Relaxed structures: MgO

Shear strain was applied to MgO between [001] and [110]. The strain is the decrease of the right angle between them, in hundredths of a radian. Only the atoms relaxed in the strained cells.

MgO (Fm-3m), relaxed in AM05 (VASP):
{"group": "Fm-3m", "cell": {"a": 4.214}, "sites": [["Mg", "4a", 0, 0, 0], ["O", "4b", 0, 0, 0.5]]}

MgO (Fm-3m), +1.5% shear strain between [001] and [110], relaxed in r2SCAN (our DFT code):
{"group": "C2/m", "cell": {"a": 5.113, "b": 2.973, "c": 2.973, "beta": 124.69}, "sites": [["Mg", "2a", 0, 0, 0], ["O", "2d", 0, 0.5, 0.5]]}

MgO (Fm-3m), +1.5% shear strain between [001] and [110], relaxed in AM05 (VASP):
{"group": "C2/m", "cell": {"a": 5.125, "b": 2.98, "c": 2.98, "beta": 124.69}, "sites": [["Mg", "2a", 0, 0, 0], ["O", "2d", 0, 0.5, 0.5]]}

MgO (Fm-3m), +3% shear strain between [001] and [110], relaxed in r2SCAN (our DFT code):
{"group": "C2/m", "cell": {"a": 5.077, "b": 2.973, "c": 2.973, "beta": 124.11}, "sites": [["Mg", "2a", 0, 0, 0], ["O", "2d", 0, 0.5, 0.5]]}

MgO (Fm-3m), +3% shear strain between [001] and [110], relaxed in AM05 (VASP):
{"group": "C2/m", "cell": {"a": 5.088, "b": 2.98, "c": 2.98, "beta": 124.11}, "sites": [["Mg", "2a", 0, 0, 0], ["O", "2d", 0, 0.5, 0.5]]}

MgO (Fm-3m), +4.5% shear strain between [001] and [110], relaxed in r2SCAN (our DFT code):
{"group": "C2/m", "cell": {"a": 5.04, "b": 2.973, "c": 2.974, "beta": 123.54}, "sites": [["Mg", "2a", 0, 0, 0], ["O", "2d", 0, 0.5, 0.5]]}

MgO (Fm-3m), +4.5% shear strain between [001] and [110], relaxed in AM05 (VASP):
{"group": "C2/m", "cell": {"a": 5.052, "b": 2.98, "c": 2.981, "beta": 123.54}, "sites": [["Mg", "2a", 0, 0, 0], ["O", "2d", 0, 0.5, 0.5]]}
